Relaxed structures: Si4GeSn3

The amount of Bi in Si4GeSn3 was varied, by putting it in place of one Si atom (site 1 of 3) in cells of 32, 16 and 8 atoms. In each cell the atoms and the lattice relaxed.

Si4GeSn3 (P2), relaxed in LDA (GPAW):
{"group": "P2", "cell": {"a": 5.805, "b": 5.851, "c": 5.816, "beta": 90.35}, "sites": [["Ge", "1a", 0, 0.0213, 0], ["Si", "1b", 0, 0.4761, 0.5], ["Si", "1d", 0.5, 0.0235, 0.5], ["Si", "2e", 0.2412, 0.2428, 0.264], ["Sn", "1c", 0.5, 0.4759, 0], ["Sn", "2e", 0.2428, 0.7588, 0.7372]]}

Si4GeSn3 (P2), relaxed in LAK (VASP):
{"group": "P2", "cell": {"a": 5.936, "b": 6.007, "c": 5.957, "beta": 90.36}, "sites": [["Ge", "1a", 0, 0.0229, 0], ["Si", "1b", 0, 0.4737, 0.5], ["Si", "1d", 0.5, 0.0248, 0.5], ["Si", "2e", 0.2415, 0.2431, 0.2662], ["Sn", "1c", 0.5, 0.4755, 0], ["Sn", "2e", 0.243, 0.7584, 0.7369]]}

Bi substituting for Si (site 1 of 3) in Si4GeSn3 (P2), 6.25% Bi, relaxed in r2SCAN (our DFT code):
32
Lattice="5.9754 5.9309 5.9837 -6.0029 5.928 -5.9532 -5.9195 -5.9005 5.8971" pbc="T T T"
Sn -6.122 2.982 -2.848
Si -2.807 5.921 -2.74
Sn -4.371 1.428 -1.429
Sn -4.423 7.395 -1.381
Si -1.521 4.501 -1.338
Si -3.004 3.143 0.017
Ge -5.965 5.774 0.004
Ge 0.027 5.788 0.059
Si -4.378 -1.413 1.407
Bi -10.324 -1.341 1.358
Sn -7.475 1.476 1.406
Sn -1.622 1.471 1.446
Si -4.385 4.516 1.431
Sn -1.603 7.358 1.418
Sn -5.949 -2.784 2.932
Si -2.983 -0.161 2.945
Sn 0.042 3.072 2.946
Sn -5.949 3.145 2.962
Si -2.978 5.78 2.961
Si 2.938 5.783 2.957
Sn -4.387 1.418 4.439
Si -1.598 -1.408 4.54
Si -1.51 4.499 4.453
Si 4.3 4.496 4.462
Sn -4.381 7.407 4.452
Si -2.8 2.966 5.775
Ge 5.74 5.937 5.773
Si -2.969 -2.818 5.947
Si 2.978 3.143 5.978
Ge 0.022 5.788 5.954
Si -4.339 -1.407 7.343
Sn -1.489 1.423 7.387

Bi substituting for Si (site 1 of 3) in Si4GeSn3 (P2), 6.25% Bi, relaxed in PBE (our DFT code):
32
Lattice="6.0286 5.9928 6.0344 -6.0549 5.9867 -6.0019 -5.9784 -5.9603 5.9515" pbc="T T T"
Sn -6.191 3.004 -2.856
Si -2.836 5.981 -2.77
Sn -4.404 1.44 -1.436
Si -1.542 4.547 -1.352
Sn -4.459 7.473 -1.389
Si -3.03 3.18 0.019
Ge -6.018 5.826 0.007
Ge 0.029 5.846 0.057
Bi -10.424 -1.372 1.382
Si -4.413 -1.429 1.423
Sn -7.547 1.492 1.42
Si -4.42 4.561 1.447
Sn -1.626 7.431 1.43
Sn -1.641 1.487 1.463
Sn -6.007 -2.807 2.961
Si -3.012 -0.169 2.971
Sn 0.04 3.112 2.974
Sn -6.007 3.183 2.991
Si -3.007 5.832 2.987
Sn -4.424 1.432 4.474
Si -1.532 4.546 4.491
Si 4.336 4.544 4.502
Sn -4.412 7.485 4.492
Si -1.626 -1.42 4.584
Si -2.825 2.999 5.822
Ge 5.8 6.001 5.825
Si -3.001 -2.838 6.002
Si 3.004 3.183 6.03
Ge 0.021 5.841 6.008
Si -4.379 -1.422 7.412
Sn -1.506 1.437 7.451
Si -3.012 -0.119 8.934

Bi substituting for Si (site 1 of 3) in Si4GeSn3 (P2), 12.5% Bi, relaxed in r2SCAN (our DFT code):
16
Lattice="-6.1241 -0.0094 -6.0974 -5.9708 0.0477 5.9436 -0.0956 5.8995 -5.9919" pbc="T T T"
Sn -6.245 3.027 -9.024
Si -7.754 4.514 -7.559
Si -9.054 3.011 -6.226
Ge -0.323 5.885 -6.202
Si -3.141 3.04 -6.001
Ge -6.135 5.724 -6.045
Bi -10.537 4.687 -4.729
Sn -7.732 1.439 -4.642
Si -4.518 4.474 -4.588
Sn -6.086 3.046 -3.069
Si -3.1 5.732 -3.027
Si -8.94 5.909 -2.888
Sn -10.516 1.471 -1.625
Sn -4.482 1.432 -1.464
Si -7.699 4.435 -1.52
Sn -7.576 1.465 1.364

Bi substituting for Si (site 1 of 3) in Si4GeSn3 (P2), 12.5% Bi, relaxed in PBE (our DFT code):
16
Lattice="-6.1541 -0.0117 -6.1237 -6.0488 0.0453 6.0183 -0.0694 5.9809 -6.0425" pbc="T T T"
Sn -6.307 3.02 -9.028
Si -7.806 4.575 -7.584
Si -9.103 3.046 -6.249
Ge -6.156 5.806 -6.082
Si -3.131 3.119 -6.048
Bi -10.641 4.668 -4.696
Sn -7.769 1.461 -4.642
Si -4.525 4.545 -4.616
Sn -6.122 3.122 -3.073
Si -3.105 5.814 -3.048
Si -9.027 5.988 -2.907
Sn -10.568 1.482 -1.58
Sn -4.515 1.454 -1.476
Si -7.758 4.519 -1.509
Ge -6.316 6.02 -0.218
Sn -7.669 1.474 1.382

Bi substituting for Si (site 1 of 3) in Si4GeSn3 (P2), 25% Bi, relaxed in r2SCAN (our DFT code):
8
Lattice="-0.2394 -0.0505 -6.2044 -6.2293 0.0339 -0.2405 -0.033 5.8505 0.0525" pbc="T T T"
Bi -4.754 4.707 -4.872
Sn -1.812 1.395 -4.755
Sn -0.157 2.91 -3.052
Si -3.063 5.739 -2.926
Sn -4.66 1.438 -1.651
Si -1.741 4.348 -1.538
Ge -0.283 5.717 -0.161
Si -3.102 2.949 -0.118

Bi substituting for Si (site 1 of 3) in Si4GeSn3 (P2), 25% Bi, relaxed in PBE (our DFT code):
8
Lattice="-0.2239 -0.0657 -6.2546 -6.2893 0.0373 -0.2245 -0.0368 5.9317 0.0668" pbc="T T T"
Bi -4.775 4.754 -4.902
Sn -1.819 1.402 -4.778
Sn -0.152 2.955 -3.064
Si -3.097 5.814 -2.926
Sn -4.694 1.453 -1.642
Si -1.764 4.402 -1.537
Si -3.126 2.991 -0.108
Ge -0.298 5.802 -0.145

Bi substituting for Si (site 1 of 3) in Si4GeSn3 (P2), 25% Bi, relaxed in LDA (GPAW):
8
Lattice="-0.2495 -0.0541 -6.1279 -6.1534 0.0318 -0.2505 -0.0313 5.7434 0.0561" pbc="T T T"
Bi -4.698 4.671 -4.83
Sn -1.803 1.368 -4.69
Sn -6.286 2.88 -3.288
Si -3.026 5.625 -2.876
Sn -4.609 1.412 -1.631
Si -1.717 4.227 -1.525
Ge -0.298 5.612 -0.164
Si -3.08 2.886 -0.102

Bi substituting for Si (site 1 of 3) in Si4GeSn3 (P2), 25% Bi, relaxed in LAK (VASP):
8
Lattice="-0.1973 -0.0659 -6.2936 -6.3271 0.0347 -0.1978 -0.0343 6.0137 0.0667" pbc="T T T"
Bi -4.793 4.737 -4.893
Sn -1.803 1.421 -4.808
Sn -0.175 2.998 -3.051
Si -3.108 5.906 -2.952
Sn -4.71 1.47 -1.642
Si -1.773 4.51 -1.538
Si -3.116 3.043 -0.129
Ge -0.266 5.891 -0.127
